Trigonal Rb2SnH6 from first principles

This crystal was derived from K2SiH6 (P-3m1) by replacing Si by Sn, then replacing K by Rb.

Method
Structure relaxed by r2SCAN in our DFT code. Also run on that structure: RPA@r2SCAN (VASP). Relaxed separately: the hybrid HSE06 (our DFT code) and PBEsol (VASP).

Computing times, on virtual CPUs of a shared AMD EPYC server
Method | k-points | One run
r2SCAN (our DFT code) | 6×6×7 | 24 s on 1 CPU
r2SCAN (VASP) | 6×6×7 | not given
PBEsol (VASP) | 6×6×7 | not given
r2SCAN+SOC (our DFT code) | 6×6×7 | 42 s on 1 CPU
OFR2 (VASP) | 6×6×7 | not given
HSE06 (our DFT code) | 6×6×7 | 34 s on 4 CPUs
RPA@r2SCAN (VASP) | n/a | not given
One run is the wall time to compute the 9-atom cell from scratch, at fixed geometry with those k-points, plus any analysis of its bands, orbitals and charges, which differs between methods. The RPA's time for a cell covers about twenty starts of its program, on the primitive cell and several k-meshes, which count as one run.

The RPA's numerical error is about 5 meV per atom in a crystal with a clear gap and 15 in one without, or at times three times that, so it doesn't resolve smaller differences.

Properties
Property | r2SCAN | HSE06 | PBEsol | RPA@r2SCAN
Band gap (eV) | 1.64 | 2.11 | 0.93 | n/a
Formation energy (eV/atom) | −0.071 | −0.010 | −0.041 | −0.044
Volume per atom (Å³) | 16.03 | 16.37 | 15.27 | n/a
Bulk modulus (GPa) | n/a | 15 | 19 | n/a
Harmonic-mean electron mass (m_e) | 0.395 | 0.385 | 0.372 | n/a
Harmonic-mean hole mass (m_e) | 0.93 | 0.90 | 0.77 | n/a
Shear modulus (GPa) | n/a | 10 | 13 | n/a
Debye temperature from elasticity (K) | n/a | 225 | 249 | n/a
Highest TO phonon at Γ (cm⁻¹) | 1590 | 1598 | 1531 | n/a

In r2SCAN the gap is indirect; the valence edge is mainly H s. LDA in our DFT code has no result, as its electronic state failed the program's own checks. The cohesive energies that follow leave out zero-point motion and spin-orbit coupling. Auxiliary-field quantum Monte Carlo (AFQMC, in our DFT code with VASP) gives a cohesive energy of 2.17 ± 0.05 eV/atom at the r2SCAN geometry, while PBEsol gives 2.16, r2SCAN gives 2.14, Hartree-Fock gives 1.43 and the RPA on Hartree-Fock's orbitals gives 1.99.

Stability
At 0 K, r2SCAN finds no imaginary vibration at the zone centre.

Structure
The crystal is trigonal, P-3m1 (No. 164), with a = 5.905 Å, c = 4.778 Å. Its sites are H 6i (0.1518, 0.3036, 0.219); Sn 1a (0, 0, 0); Rb 2d (2/3, 1/3, 0.279). Sn has 6 H at 1.87 Å.